Relaxed structures: VPt4S3Se7

The amount of Bi in VPt4S3Se7 was varied, by putting it in place of one Pt atom (site 4 of 4) in cells of 30 and 15 atoms. In each cell the atoms and the lattice relaxed.

VPt4S3Se7 (Cm), spin-polarized, relaxed in rVV10:
{"group": "Cm", "cell": {"a": 22.033, "b": 3.707, "c": 8.313, "beta": 111.55}, "sites": [["Pt", "2a", 0.0006, 0, 0.9918], ["Pt", "2a", 0.0983, 0.5, 0.7983], ["Pt", "2a", 0.3, 0.5, 0.4063], ["Pt", "2a", 0.3999, 0, 0.2093], ["S", "2a", 0.113, 0, 0.0016], ["S", "2a", 0.2878, 0, 0.2022], ["S", "2a", 0.4863, 0, 0.7879], ["Se", "2a", 0.0167, 0.5, 0.2134], ["Se", "2a", 0.0818, 0, 0.5765], ["Se", "2a", 0.1758, 0.5, 0.3605], ["Se", "2a", 0.2173, 0.5, 0.8175], ["Se", "2a", 0.3198, 0, 0.6317], ["Se", "2a", 0.3827, 0.5, 0.9849], ["Se", "2a", 0.419, 0.5, 0.4326], ["V", "2a", 0.201, 0, 0.5854]]}

Bi substituting for Pt (site 4 of 4) in VPt4S3Se7 (Cm), 12.5% Bi, spin-polarized, relaxed in rVV10:
30
Lattice="-0.0816 7.4769 -0.0026 2.6631 -0.029 -7.9515 -11.0699 -1.7486 0.2586" pbc="T T T"
Pt 2.486 3.694 -7.911
Pt 2.434 7.405 -7.905
Se -6.009 2.149 -7.445
Se -6.059 5.51 -7.439
Se -2.849 5.699 -6.524
Pt -0.125 1.798 -6.308
Se -2.667 1.868 -6.301
Pt -0.255 5.521 -6.309
S -8.767 0.056 -6.069
S -8.886 3.798 -6.079
Se -5.388 0.147 -4.785
V -2.655 4.001 -4.814
Se -5.227 3.849 -4.711
Se -0.349 -0.057 -4.588
V -2.958 -0.178 -4.485
Se -0.226 3.648 -4.54
Se -8.072 2.179 -3.326
Se -8.027 5.538 -3.344
Pt -5.526 2.005 -3.018
Se -2.976 1.953 -2.991
Pt -5.471 5.737 -3.024
Se -2.865 5.577 -2.777
Se -0.106 1.833 -1.686
Se 0.143 5.587 -1.681
Bi -8.287 0.116 -1.405
S -5.567 0.144 -1.415
Pt -8.332 3.866 -1.419
S -5.844 3.868 -1.441
S -2.619 3.676 0.039
S -2.586 -0.042 0.056

Bi substituting for Pt (site 4 of 4) in VPt4S3Se7 (Cm), 25% Bi, spin-polarized, relaxed in rVV10:
15
Lattice="0 3.7456 0 -2.8049 0 8.0546 11.2958 -1.8728 -0.3899" pbc="T T T"
Pt 11.053 1.873 -0.316
Se 2.311 0 0.505
Se 5.767 0 1.118
Pt 8.377 0 1.262
S -0.504 1.873 1.636
V 5.845 1.873 2.853
Se 3.256 1.873 3.029
Se 8.333 1.873 3.035
Se 0.464 0 4.289
Pt 3.018 0 4.732
Se 5.587 0 4.672
Se 8.434 0 6.002
S 2.895 1.873 6.319
Bi 0.09 1.873 6.421
S 5.807 1.873 7.708
